Computed properties of ZnSnO3 (Pca21)

ZnSnO3 was modelled from CdSnO3 (Pca21; itself made from In2O3 by substitution) by replacing Cd by Zn.

How was it computed?
PBEsol: plane-wave DFT (VASP), gave the structure
MACE-MPA-0: machine-learned potential, relaxed for itself
PBE+D3(BJ): plane-wave DFT (GPAW), at the PBEsol geometry

Computing times, on virtual CPUs of a shared server
Method | k-points | One run
PBEsol (VASP) | 6×4×6 | not given
PBE+D3(BJ) (GPAW) | 6×4×6 | 10 min on 8 CPUs
MACE-MPA-0 | n/a | 1.1 s on 1 CPU
One run is the wall time to compute the 20-atom cell from scratch, at fixed geometry with those k-points, plus any analysis of its bands, orbitals and charges, which differs between methods.

Where are the atoms?
{"space_group": "Pca21 (No. 29)", "abc_angstrom": [5.264, 8.028, 5.262], "angles": [90, 90, 90], "sites": [["O", "4a", 0.8416, 0.071, 0.1199], ["O", "4a", 0.3682, 0.6128, 0.3732], ["O", "4a", 0.3238, 0.2522, 0.2811], ["Zn", "4a", 0.4867, 0.5985, 0.0103], ["Sn", "4a", 0.0104, 0.1525, 0.4656]]}

What does the calculation predict?
Property | Method and value
Band gap (eV) | PBEsol gives 0.65, PBE+D3(BJ) gives 0.75
Formation energy (eV/atom) | PBEsol gives −1.601, MACE-MPA-0 gives −1.644
Volume per atom (Å³) | PBEsol gives 11.12, MACE-MPA-0 gives 11.54
Bulk modulus (GPa) | MACE-MPA-0 gives 148
Harmonic-mean electron mass (m_e) | PBEsol gives 0.148

In PBEsol the gap is nearly direct; the valence edge is mainly O p; the conduction edge is mainly Sn s and O s.

What has been measured?
A sample of this composition has been made, with a cell that fits R3c (quoted by Fan et al., 2014).

What is known of its stability?
At 0 K, MACE-MPA-0 finds no imaginary vibration in a supercell of 80 atoms.